Relaxed structures: SnSi5C6

In SnSi5C6, every Sn atom was replaced by Ge or Pb. Each began in the structure of SnSi5C6, and the atoms and the lattice relaxed within its symmetry.

SnSi5C6 (Pmm2), relaxed in PBEsol (our DFT code):
{"group": "Pmm2", "cell": {"a": 3.151, "b": 9.501, "c": 4.461}, "sites": [["C", "1a", 0, 0, 0.9371], ["C", "1d", 0.5, 0.5, 0.5073], ["C", "2g", 0, 0.3371, 0.0087], ["C", "2h", 0.5, 0.1873, 0.5153], ["Si", "1b", 0, 0.5, 0.7539], ["Si", "2g", 0, 0.1769, 0.7483], ["Si", "2h", 0.5, 0.3407, 0.2539], ["Sn", "1c", 0.5, 0, 0.2491]]}

SnSi5C6 (Pmm2), relaxed in WC (GPAW):
{"group": "Pmm2", "cell": {"a": 3.156, "b": 9.512, "c": 4.468}, "sites": [["C", "1a", 0, 0, 0.9383], ["C", "1d", 0.5, 0.5, 0.5072], ["C", "2g", 0, 0.337, 0.0086], ["C", "2h", 0.5, 0.1869, 0.5151], ["Si", "1b", 0, 0.5, 0.7538], ["Si", "2g", 0, 0.1767, 0.7484], ["Si", "2h", 0.5, 0.3405, 0.2539], ["Sn", "1c", 0.5, 0, 0.2489]]}

SnSi5C6 (Pmm2), relaxed in HISS (our DFT code):
{"group": "Pmm2", "cell": {"a": 3.131, "b": 9.434, "c": 4.434}, "sites": [["C", "1a", 0, 0, 0.9395], ["C", "1d", 0.5, 0.5, 0.507], ["C", "2g", 0, 0.337, 0.0087], ["C", "2h", 0.5, 0.1865, 0.5144], ["Si", "1b", 0, 0.5, 0.7541], ["Si", "2g", 0, 0.1766, 0.748], ["Si", "2h", 0.5, 0.3404, 0.2543], ["Sn", "1c", 0.5, 0, 0.2483]]}

GeSi5C6 (Pmm2), relaxed in r2SCAN (our DFT code):
{"group": "Pmm2", "cell": {"a": 3.105, "b": 9.318, "c": 4.39}, "sites": [["C", "1a", 0, 0, 0.9798], ["C", "1d", 0.5, 0.5, 0.5026], ["C", "2g", 0, 0.3345, 0.003], ["C", "2h", 0.5, 0.1735, 0.5056], ["Ge", "1c", 0.5, 0, 0.2478], ["Si", "1b", 0, 0.5, 0.7514], ["Si", "2g", 0, 0.17, 0.7493], ["Si", "2h", 0.5, 0.3356, 0.2513]]}

GeSi5C6 (Pmm2), relaxed in PBEsol (our DFT code):
{"group": "Pmm2", "cell": {"a": 3.105, "b": 9.318, "c": 4.389}, "sites": [["C", "1a", 0, 0, 0.9798], ["C", "1d", 0.5, 0.5, 0.5028], ["C", "2g", 0, 0.3346, 0.003], ["C", "2h", 0.5, 0.1734, 0.5055], ["Ge", "1c", 0.5, 0, 0.2479], ["Si", "1b", 0, 0.5, 0.7514], ["Si", "2g", 0, 0.1701, 0.7493], ["Si", "2h", 0.5, 0.3357, 0.2512]]}

GeSi5C6 (Pmm2), relaxed in WC (GPAW):
{"group": "Pmm2", "cell": {"a": 3.112, "b": 9.339, "c": 4.399}, "sites": [["C", "1a", 0, 0, 0.9786], ["C", "1d", 0.5, 0.5, 0.5028], ["C", "2g", 0, 0.3346, 0.0031], ["C", "2h", 0.5, 0.1738, 0.5059], ["Ge", "1c", 0.5, 0, 0.248], ["Si", "1b", 0, 0.5, 0.7514], ["Si", "2g", 0, 0.1702, 0.7493], ["Si", "2h", 0.5, 0.3358, 0.2512]]}

GeSi5C6 (Pmm2), relaxed in HISS (our DFT code):
{"group": "Pmm2", "cell": {"a": 3.084, "b": 9.255, "c": 4.361}, "sites": [["C", "1a", 0, 0, 0.9808], ["C", "1d", 0.5, 0.5, 0.5026], ["C", "2g", 0, 0.3345, 0.003], ["C", "2h", 0.5, 0.1731, 0.5051], ["Ge", "1c", 0.5, 0, 0.2477], ["Si", "1b", 0, 0.5, 0.7515], ["Si", "2g", 0, 0.17, 0.7493], ["Si", "2h", 0.5, 0.3356, 0.2514]]}

GeSi5C6 (Pmm2), relaxed in HSE06 (VASP):
{"group": "Pmm2", "cell": {"a": 3.098, "b": 9.297, "c": 4.38}, "sites": [["C", "1a", 0, 0, 0.98], ["C", "1d", 0.5, 0.5, 0.5027], ["C", "2g", 0, 0.3345, 0.0031], ["C", "2h", 0.5, 0.1733, 0.5053], ["Ge", "1c", 0.5, 0, 0.2476], ["Si", "1b", 0, 0.5, 0.7515], ["Si", "2g", 0, 0.1701, 0.7493], ["Si", "2h", 0.5, 0.3356, 0.2514]]}

PbSi5C6 (Pmm2), relaxed in PBEsol (our DFT code):
{"group": "Pmm2", "cell": {"a": 3.168, "b": 9.579, "c": 4.493}, "sites": [["C", "1a", 0, 0, 0.916], ["C", "1d", 0.5, 0.5, 0.5091], ["C", "2g", 0, 0.3382, 0.0109], ["C", "2h", 0.5, 0.1939, 0.5207], ["Pb", "1c", 0.5, 0, 0.2511], ["Si", "1b", 0, 0.5, 0.7548], ["Si", "2g", 0, 0.1795, 0.7483], ["Si", "2h", 0.5, 0.3427, 0.2546]]}

PbSi5C6 (Pmm2), relaxed in WC (GPAW):
{"group": "Pmm2", "cell": {"a": 3.172, "b": 9.591, "c": 4.5}, "sites": [["C", "1a", 0, 0, 0.9173], ["C", "1d", 0.5, 0.5, 0.5089], ["C", "2g", 0, 0.3381, 0.0108], ["C", "2h", 0.5, 0.1935, 0.5204], ["Pb", "1c", 0.5, 0, 0.251], ["Si", "1b", 0, 0.5, 0.7547], ["Si", "2g", 0, 0.1792, 0.7483], ["Si", "2h", 0.5, 0.3426, 0.2546]]}

PbSi5C6 (Pmm2), relaxed in HISS (our DFT code):
{"group": "Pmm2", "cell": {"a": 3.146, "b": 9.505, "c": 4.464}, "sites": [["C", "1a", 0, 0, 0.9208], ["C", "1d", 0.5, 0.5, 0.5085], ["C", "2g", 0, 0.3379, 0.0106], ["C", "2h", 0.5, 0.1924, 0.5191], ["Pb", "1c", 0.5, 0, 0.2505], ["Si", "1b", 0, 0.5, 0.7549], ["Si", "2g", 0, 0.1788, 0.7479], ["Si", "2h", 0.5, 0.3422, 0.255]]}

PbSi5C6 (Pmm2), relaxed in HSE06 (VASP):
{"group": "Pmm2", "cell": {"a": 3.161, "b": 9.552, "c": 4.485}, "sites": [["C", "1a", 0, 0, 0.9183], ["C", "1d", 0.5, 0.5, 0.5087], ["C", "2g", 0, 0.338, 0.0109], ["C", "2h", 0.5, 0.1931, 0.5199], ["Pb", "1c", 0.5, 0, 0.2505], ["Si", "1b", 0, 0.5, 0.7549], ["Si", "2g", 0, 0.1791, 0.748], ["Si", "2h", 0.5, 0.3425, 0.255]]}

GeSi5C6 (Pmm2), held on the lattice of SnSi5C6, relaxed in r2SCAN (our DFT code):
{"group": "Pmm2", "cell": {"a": 3.153, "b": 9.505, "c": 4.466}, "sites": [["C", "1a", 0, 0, 0.9796], ["C", "1d", 0.5, 0.5, 0.5023], ["C", "2g", 0, 0.3345, 0.0029], ["C", "2h", 0.5, 0.1736, 0.5056], ["Ge", "1c", 0.5, 0, 0.2475], ["Si", "1b", 0, 0.5, 0.7517], ["Si", "2g", 0, 0.17, 0.7494], ["Si", "2h", 0.5, 0.3356, 0.2517]]}

GeSi5C6 (Pmm2), held on the lattice of SnSi5C6, relaxed in PBEsol (our DFT code):
{"group": "Pmm2", "cell": {"a": 3.151, "b": 9.501, "c": 4.461}, "sites": [["C", "1a", 0, 0, 0.9796], ["C", "1d", 0.5, 0.5, 0.5024], ["C", "2g", 0, 0.3345, 0.0028], ["C", "2h", 0.5, 0.1735, 0.5054], ["Ge", "1c", 0.5, 0, 0.2477], ["Si", "1b", 0, 0.5, 0.7517], ["Si", "2g", 0, 0.1701, 0.7494], ["Si", "2h", 0.5, 0.3356, 0.2516]]}

GeSi5C6 (Pmm2), held on the lattice of SnSi5C6, relaxed in WC (GPAW):
{"group": "Pmm2", "cell": {"a": 3.156, "b": 9.512, "c": 4.468}, "sites": [["C", "1a", 0, 0, 0.9786], ["C", "1d", 0.5, 0.5, 0.5025], ["C", "2g", 0, 0.3346, 0.0029], ["C", "2h", 0.5, 0.1739, 0.5058], ["Ge", "1c", 0.5, 0, 0.2478], ["Si", "1b", 0, 0.5, 0.7516], ["Si", "2g", 0, 0.1702, 0.7494], ["Si", "2h", 0.5, 0.3357, 0.2516]]}

GeSi5C6 (Pmm2), held on the lattice of SnSi5C6, relaxed in HISS (our DFT code):
{"group": "Pmm2", "cell": {"a": 3.131, "b": 9.434, "c": 4.434}, "sites": [["C", "1a", 0, 0, 0.9808], ["C", "1d", 0.5, 0.5, 0.5023], ["C", "2g", 0, 0.3345, 0.0028], ["C", "2h", 0.5, 0.1731, 0.505], ["Ge", "1c", 0.5, 0, 0.2475], ["Si", "1b", 0, 0.5, 0.7517], ["Si", "2g", 0, 0.1699, 0.7494], ["Si", "2h", 0.5, 0.3355, 0.2517]]}

GeSi5C6 (Pmm2), held on the lattice of SnSi5C6, relaxed in HSE06 (VASP):
{"group": "Pmm2", "cell": {"a": 3.145, "b": 9.478, "c": 4.454}, "sites": [["C", "1a", 0, 0, 0.9799], ["C", "1d", 0.5, 0.5, 0.5024], ["C", "2g", 0, 0.3345, 0.0029], ["C", "2h", 0.5, 0.1734, 0.5053], ["Ge", "1c", 0.5, 0, 0.2474], ["Si", "1b", 0, 0.5, 0.7517], ["Si", "2g", 0, 0.17, 0.7494], ["Si", "2h", 0.5, 0.3356, 0.2518]]}
